HoFe10Si2 (Immm)

The starting structure is Materials Project mp-1224130.

VASP relaxed the atoms and the lattice in PBE, with PBE PAW potentials (Si, Fe_pv, Ho_3), a 520 eV cutoff, Gaussian smearing of 0.1 eV and 6×6×6 k-points along the computed cell's own vectors. The spins are collinear and spin–orbit coupling is left out, so no moment has an orbital part. An atom's moment is the part within a sphere round it, so the atoms' moments needn't add up to the cell's. In a test, such moments on V to Ni lay typically 0.2 to 0.4 μB from measured ordered moments. In a test, a search of spin orders like the one below ended with antiparallel spins for three in four known antiferromagnets, and with parallel ones for seven in eight ferromagnets.

Computing times, on virtual CPUs of a shared Intel Xeon server
Method | k-points | Work | Runs | Total CPU time
PBE (VASP) | 6×6×6 | 1 cell of 13 atoms, relaxed | 7 | 29 h
A total includes any relaxation, mostly from another method's geometry, and further runs for band edges, spin states, other properties or references, whose cells and meshes can differ.

The 4f electrons of Ho are frozen in the core, as in Ho³⁺, so no computed moment includes theirs. By Hund's rules the free ion has 10 μB, from spin and orbit together, and a crystal's field can lower that. The PBE formation energy is against the pure elements, each relaxed by the same method, and has no fitted corrections. In a test on known compounds, such values lay typically 0.05 eV per atom from measured enthalpies, and over 0.18 in one case of ten. It doesn't show whether the crystal is stable against other compounds.

The crystal is orthorhombic (Immm). Its 13-atom cell in POSCAR format:
HoFe10Si2
1.0
-2.3661 4.1398 4.1658
2.3661 -4.1398 4.1658
2.3661 4.1398 -4.1658
Si Fe Ho
2 10 1
Direct
0.7655 0.2655 0.5
0.2345 0.7345 0.5
0.3612 0.3612 0
0.6388 0.6388 0
0.6454 0 0.6454
0.3546 0 0.3546
0.2094 0.5 0.7094
0.7906 0.5 0.2906
0.5 0 0
0.5 0.5 0.5
0 0 0.5
0 0.5 0
0 0 0

Spin moments in μB, without the 4f electrons of Ho, in the same order of atoms:
PBE: −0.09 −0.09 2.33 2.33 2.36 2.36 2.15 2.15 1.84 1.84 1.84 1.84 −0.36

Property | Method and value
Net spin moment of the 13-atom cell, without the 4f electrons of Ho | PBE gives 20.12 μB
Formation energy | PBE gives −0.252 eV/atom
Volume | PBE gives 12.56 Å³ per atom

In PBE the state given has antiparallel spins that don't cancel, and no gap or one of under 0.1 eV. Its spins started with sizes of 3 μB on Fe. The crystal was first relaxed from a start with parallel spins, and one other pattern of signs was then tried at that geometry. The first state is the one given. The other had antiparallel spins that cancel, and lay 37 meV per atom of Fe above it. An order that wasn't tried may lie lower. The relaxation kept the symmetry of the atoms and their starting spins. Any distortions of under 0.02 Å were then averaged out.